Relaxed structures: YAlO2S

One point defect at a time was put into YAlO2S: O vacancy; S vacancy. The perfect cell has 40 atoms. Its lattice was held, and the atoms relaxed.

YAlO2S (P4mm), relaxed in r2SCAN+D3(BJ)-ATM:
{"group": "P4mm", "cell": {"a": 3.641, "c": 5.455}, "sites": [["Al", "1b", 0.5, 0.5, 0.6521], ["O", "2c", 0, 0.5, 0.747], ["S", "1b", 0.5, 0.5, 0.2345], ["Y", "1a", 0, 0, 0.9951]]}

A neutral O vacancy in YAlO2S (P4mm), 40-atom cell, relaxed in HSE06:
{"group": "Fmm2", "cell": {"a": 14.573, "b": 14.573, "c": 10.935}, "sites": [["Al", "8c", 0, 0.1245, 0.2015], ["Al", "8c", 0, 0.1276, 0.7022], ["Al", "16e", 0.2495, 0.1245, 0.2009], ["O", "4a", 0, 0, 0.2497], ["O", "8b", 0.25, 0.25, 0.2488], ["O", "8c", 0, 0.2494, 0.2496], ["O", "8d", 0.2499, 0, 0.2486], ["O", "16e", 0.1245, 0.1235, 0.7474], ["O", "16e", 0.1249, 0.125, 0.2493], ["S", "8c", 0, 0.1246, 0.9917], ["S", "8c", 0, 0.1251, 0.4926], ["S", "16e", 0.2495, 0.1251, 0.9919], ["Y", "8d", 0.123, 0, 0.8708], ["Y", "8d", 0.1255, 0, 0.3724], ["Y", "16e", 0.1252, 0.2499, 0.8723]]}

A neutral O vacancy in YAlO2S (P4mm), 40-atom cell, relaxed in PBEsol:
{"group": "Fmm2", "cell": {"a": 14.566, "b": 14.566, "c": 10.86}, "sites": [["Al", "8c", 0, 0.1248, 0.2015], ["Al", "8c", 0, 0.1262, 0.7028], ["Al", "16e", 0.2493, 0.1245, 0.2011], ["O", "4a", 0, 0, 0.2495], ["O", "8b", 0.25, 0.25, 0.2488], ["O", "8c", 0, 0.2499, 0.2495], ["O", "8d", 0.2495, 0, 0.2489], ["O", "16e", 0.1247, 0.123, 0.7476], ["O", "16e", 0.1248, 0.1252, 0.2494], ["S", "8c", 0, 0.1242, 0.9899], ["S", "8c", 0, 0.1252, 0.4912], ["S", "16e", 0.2496, 0.1251, 0.9905], ["Y", "8d", 0.1237, 0, 0.8726], ["Y", "8d", 0.1252, 0, 0.3733], ["Y", "16e", 0.1251, 0.2497, 0.8731]]}

A neutral O vacancy in YAlO2S (P4mm), 40-atom cell, relaxed in r2SCAN:
{"group": "Fmm2", "cell": {"a": 14.598, "b": 14.598, "c": 10.954}, "sites": [["Al", "8c", 0, 0.1244, 0.2012], ["Al", "8c", 0, 0.1281, 0.7019], ["Al", "16e", 0.2495, 0.1245, 0.2006], ["O", "4a", 0, 0, 0.2495], ["O", "8b", 0.25, 0.25, 0.2486], ["O", "8c", 0, 0.2491, 0.2494], ["O", "8d", 0.25, 0, 0.2483], ["O", "16e", 0.1244, 0.1236, 0.7471], ["O", "16e", 0.125, 0.125, 0.2491], ["S", "8c", 0, 0.1247, 0.9921], ["S", "8c", 0, 0.1252, 0.4929], ["S", "16e", 0.2495, 0.1251, 0.9923], ["Y", "8d", 0.1228, 0, 0.871], ["Y", "8d", 0.1256, 0, 0.3728], ["Y", "16e", 0.1253, 0.25, 0.8728]]}

A neutral O vacancy in YAlO2S (P4mm), 40-atom cell, relaxed in r2SCAN+D3(BJ)-ATM:
{"group": "Fmm2", "cell": {"a": 14.566, "b": 14.566, "c": 10.911}, "sites": [["Al", "8c", 0, 0.1245, 0.2013], ["Al", "8c", 0, 0.1278, 0.7021], ["Al", "16e", 0.2495, 0.1245, 0.2007], ["O", "4a", 0, 0, 0.2493], ["O", "8b", 0.25, 0.25, 0.2484], ["O", "8c", 0, 0.2492, 0.2493], ["O", "8d", 0.2499, 0, 0.2481], ["O", "16e", 0.1244, 0.1235, 0.7469], ["O", "16e", 0.125, 0.125, 0.2489], ["S", "8c", 0, 0.1247, 0.9919], ["S", "8c", 0, 0.1251, 0.4928], ["S", "16e", 0.2494, 0.1251, 0.9921], ["Y", "8d", 0.1229, 0, 0.8715], ["Y", "8d", 0.1256, 0, 0.3732], ["Y", "16e", 0.1252, 0.25, 0.8732]]}

A neutral S vacancy in YAlO2S (P4mm), 40-atom cell, relaxed in HSE06:
{"group": "I4mm", "cell": {"a": 10.305, "c": 10.935}, "sites": [["Al", "2a", 0, 0, 0.33], ["Al", "2a", 0, 0, 0.8032], ["Al", "4b", 0, 0.5, 0.3268], ["Al", "8c", 0.2494, 0.2494, 0.327], ["O", "8c", 0.1244, 0.1244, 0.3794], ["O", "8c", 0.1253, 0.1253, 0.8698], ["O", "16e", 0.1245, 0.3745, 0.3745], ["S", "2a", 0, 0, 0.1201], ["S", "4b", 0, 0.5, 0.1175], ["S", "8c", 0.2498, 0.2498, 0.6177], ["Y", "8d", 0, 0.2471, 0.9934], ["Y", "8d", 0, 0.2516, 0.4997]]}

A neutral S vacancy in YAlO2S (P4mm), 40-atom cell, relaxed in PBEsol:
{"group": "I4mm", "cell": {"a": 10.3, "c": 10.86}, "sites": [["Al", "2a", 0, 0, 0.3302], ["Al", "2a", 0, 0, 0.8025], ["Al", "4b", 0, 0.5, 0.3269], ["Al", "8c", 0.2493, 0.2493, 0.3272], ["O", "8c", 0.1244, 0.1244, 0.38], ["O", "8c", 0.1251, 0.1251, 0.8697], ["O", "16e", 0.1245, 0.3745, 0.3746], ["S", "2a", 0, 0, 0.1188], ["S", "4b", 0, 0.5, 0.116], ["S", "8c", 0.25, 0.25, 0.1163], ["Y", "8d", 0, 0.247, 0.9943], ["Y", "8d", 0, 0.2518, 0.5008]]}

A neutral S vacancy in YAlO2S (P4mm), 40-atom cell, relaxed in r2SCAN:
{"group": "I4mm", "cell": {"a": 10.322, "c": 10.954}, "sites": [["Al", "2a", 0, 0, 0.3298], ["Al", "2a", 0, 0, 0.8037], ["Al", "4b", 0, 0.5, 0.3265], ["Al", "8c", 0.2494, 0.2494, 0.3267], ["O", "8c", 0.1245, 0.1245, 0.379], ["O", "8c", 0.1253, 0.1253, 0.8697], ["O", "16e", 0.1245, 0.3745, 0.3743], ["S", "2a", 0, 0, 0.1204], ["S", "4b", 0, 0.5, 0.1179], ["S", "8c", 0.2497, 0.2497, 0.6181], ["Y", "8d", 0, 0.2472, 0.9939], ["Y", "8d", 0, 0.2515, 0.5001]]}

A neutral S vacancy in YAlO2S (P4mm), 40-atom cell, relaxed in r2SCAN+D3(BJ)-ATM:
{"group": "I4mm", "cell": {"a": 10.3, "c": 10.911}, "sites": [["Al", "2a", 0, 0, 0.3299], ["Al", "2a", 0, 0, 0.8031], ["Al", "4b", 0, 0.5, 0.3267], ["Al", "8c", 0.2494, 0.2494, 0.3268], ["O", "8c", 0.1244, 0.1244, 0.379], ["O", "8c", 0.1252, 0.1252, 0.8691], ["O", "16e", 0.1245, 0.3745, 0.3742], ["S", "2a", 0, 0, 0.1202], ["S", "4b", 0, 0.5, 0.1178], ["S", "8c", 0.2499, 0.2499, 0.6179], ["Y", "8d", 0, 0.2471, 0.9942], ["Y", "8d", 0, 0.2513, 0.5008]]}
